Relaxed structures: SrSe

Hydrostatic pressure was applied to SrSe. The atoms and the lattice relaxed at each pressure.

SrSe (Fm-3m), at 2 GPa, relaxed in PBEsol+D3(BJ) (GPAW):
{"group": "Fm-3m", "cell": {"a": 6.045}, "sites": [["Se", "4b", 0, 0, 0.5], ["Sr", "4a", 0, 0, 0]]}

SrSe (Fm-3m), at 2 GPa, relaxed in SCAN (VASP):
{"group": "Fm-3m", "cell": {"a": 6.184}, "sites": [["Se", "4b", 0, 0, 0.5], ["Sr", "4a", 0, 0, 0]]}

SrSe (Fm-3m), at 4 GPa, relaxed in PBEsol+D3(BJ) (GPAW):
{"group": "Fm-3m", "cell": {"a": 5.981}, "sites": [["Se", "4b", 0, 0, 0.5], ["Sr", "4a", 0, 0, 0]]}

SrSe (Fm-3m), at 4 GPa, relaxed in SCAN (VASP):
{"group": "Fm-3m", "cell": {"a": 6.112}, "sites": [["Se", "4b", 0, 0, 0.5], ["Sr", "4a", 0, 0, 0]]}

SrSe (Fm-3m), at 8 GPa, relaxed in r2SCAN (VASP):
{"group": "Fm-3m", "cell": {"a": 6.004}, "sites": [["Se", "4b", 0, 0, 0.5], ["Sr", "4a", 0, 0, 0]]}

SrSe (Fm-3m), at 8 GPa, relaxed in PBEsol+D3(BJ) (GPAW):
{"group": "Fm-3m", "cell": {"a": 5.875}, "sites": [["Se", "4b", 0, 0, 0.5], ["Sr", "4a", 0, 0, 0]]}

SrSe (Fm-3m), at 8 GPa, relaxed in SCAN (VASP):
{"group": "Fm-3m", "cell": {"a": 5.996}, "sites": [["Se", "4b", 0, 0, 0.5], ["Sr", "4a", 0, 0, 0]]}
